Crystal record: SrZnSi (Pnma)

This crystal was built from SrMgSi (Pnma) by replacing Mg by Zn.

How was it computed?
ABINIT relaxed the cell in PBEsol, with JTH v2.0 PAW datasets, a 24 Ha cutoff and 0.1 eV Gaussian smearing. That geometry also served for TASK (VASP). A copy was also relaxed with the machine-learned potential MACE-MPA-0 and r2SCAN (VASP).

Computing times, on virtual CPUs of a shared Intel Xeon server
Method | k-points | One run
PBEsol (ABINIT) | 4×7×4 | 9.5 min on 16 CPUs
r2SCAN (VASP) | 4×7×4 | not given
TASK (VASP) | 4×7×4 | not given
MACE-MPA-0 | n/a | under 1 s on 1 CPU
One run is the wall time to compute the 12-atom cell from scratch, at fixed geometry with those k-points, plus any analysis of its bands, orbitals and charges, which differs between methods.

TASK is a meta-GGA for band gaps, whose exchange depends strongly on the kinetic energy density, with LDA correlation. The density of states is a broadened average over interpolated bands, and can be 20% or more from the value at the Fermi level itself.

Where are the atoms?
{"space_group": "Pnma (No. 62)", "abc_angstrom": [7.571, 4.485, 7.499], "angles": [90, 90, 90], "sites": [["Zn", "4c", 0.1743, 0.25, 0.4169], ["Si", "4c", 0.3049, 0.25, 0.0936], ["Sr", "4c", 0.0005, 0.75, 0.201]]}

What is known of its stability?
At 0 K, MACE-MPA-0 finds no imaginary vibration in a supercell of 24 atoms.

What does the calculation predict?
Property | Method and value
Formation energy (eV/atom) | PBEsol gives −0.404, MACE-MPA-0 gives −0.376, r2SCAN gives −0.419
Volume per atom (Å³) | PBEsol gives 21.22, MACE-MPA-0 gives 22.40, r2SCAN gives 22.11
Bulk modulus (GPa) | MACE-MPA-0 gives 50
Density of states within 0.4 eV of E_F (states/eV per atom) | PBEsol gives 0.22, r2SCAN gives 0.15, TASK gives 0.09

It has no band gap in PBEsol.